Relaxed structures: GeSiCSn

In GeSiCSn, every Ge atom was replaced by Hf or Pb. Each began in the structure of GeSiCSn, and the atoms and the lattice relaxed within its symmetry.

GeSiCSn (R3m), unstable to distortion according to a learned potential, relaxed in r2SCAN+rVV10 (our DFT code):
{"group": "R3m", "cell": {"a": 3.082, "c": 25.391}, "sites": [["C", "3a", 0, 0, 0.008], ["Ge", "3a", 0, 0, 0.4613], ["Si", "3a", 0, 0, 0.363], ["Sn", "3a", 0, 0, 0.9176]]}

GeSiCSn (R3m), unstable to distortion according to a learned potential, relaxed in rev-vdW-DF2 (CP2K):
{"group": "R3m", "cell": {"a": 3.128, "c": 25.735}, "sites": [["C", "3a", 0, 0, 0.991], ["Ge", "3a", 0, 0, 0.5386], ["Si", "3a", 0, 0, 0.6373], ["Sn", "3a", 0, 0, 0.0831]]}

HfSiCSn (R3m), unstable to distortion according to a learned potential, relaxed in r2SCAN+rVV10 (our DFT code):
{"group": "R3m", "cell": {"a": 3.137, "c": 24.17}, "sites": [["C", "3a", 0, 0, 0.998], ["Hf", "3a", 0, 0, 0.5237], ["Si", "3a", 0, 0, 0.6389], ["Sn", "3a", 0, 0, 0.0895]]}

HfSiCSn (R3m), unstable to distortion according to a learned potential, relaxed in rVV10 (our DFT code):
{"group": "R3m", "cell": {"a": 3.172, "c": 24.602}, "sites": [["C", "3a", 0, 0, 0.0032], ["Hf", "3a", 0, 0, 0.4752], ["Si", "3a", 0, 0, 0.3613], ["Sn", "3a", 0, 0, 0.9103]]}

HfSiCSn (R3m), unstable to distortion according to a learned potential, relaxed in rev-vdW-DF2 (CP2K):
{"group": "R3m", "cell": {"a": 3.161, "c": 24.541}, "sites": [["C", "3a", 0, 0, 0.9967], ["Hf", "3a", 0, 0, 0.5251], ["Si", "3a", 0, 0, 0.6385], ["Sn", "3a", 0, 0, 0.0898]]}

PbSiCSn (R3m), unstable to distortion according to a learned potential, relaxed in r2SCAN+rVV10 (our DFT code):
{"group": "R3m", "cell": {"a": 3.179, "c": 27.025}, "sites": [["C", "3a", 0, 0, 0.0068], ["Pb", "3a", 0, 0, 0.463], ["Si", "3a", 0, 0, 0.3588], ["Sn", "3a", 0, 0, 0.9214]]}

PbSiCSn (R3m), unstable to distortion according to a learned potential, relaxed in rVV10 (our DFT code):
{"group": "R3m", "cell": {"a": 3.23, "c": 27.524}, "sites": [["C", "3a", 0, 0, 0.0074], ["Pb", "3a", 0, 0, 0.4635], ["Si", "3a", 0, 0, 0.3584], ["Sn", "3a", 0, 0, 0.9208]]}

PbSiCSn (R3m), unstable to distortion according to a learned potential, relaxed in rev-vdW-DF2 (CP2K):
{"group": "R3m", "cell": {"a": 3.231, "c": 27.513}, "sites": [["C", "3a", 0, 0, 0.0074], ["Pb", "3a", 0, 0, 0.4631], ["Si", "3a", 0, 0, 0.3585], ["Sn", "3a", 0, 0, 0.921]]}

PbSiCSn (R3m), held on the lattice of GeSiCSn, relaxed in r2SCAN+rVV10 (our DFT code):
{"group": "R3m", "cell": {"a": 3.082, "c": 25.396}, "sites": [["C", "3a", 0, 0, 0.9934], ["Pb", "3a", 0, 0, 0.5334], ["Si", "3a", 0, 0, 0.6404], ["Sn", "3a", 0, 0, 0.0828]]}

PbSiCSn (R3m), held on the lattice of GeSiCSn, relaxed in rVV10 (our DFT code):
{"group": "R3m", "cell": {"a": 3.137, "c": 25.939}, "sites": [["C", "3a", 0, 0, 0.9927], ["Pb", "3a", 0, 0, 0.5337], ["Si", "3a", 0, 0, 0.6409], ["Sn", "3a", 0, 0, 0.0828]]}

PbSiCSn (R3m), held on the lattice of GeSiCSn, relaxed in rev-vdW-DF2 (CP2K):
{"group": "R3m", "cell": {"a": 3.128, "c": 25.738}, "sites": [["C", "3a", 0, 0, 0.0073], ["Pb", "3a", 0, 0, 0.4663], ["Si", "3a", 0, 0, 0.3593], ["Sn", "3a", 0, 0, 0.9172]]}
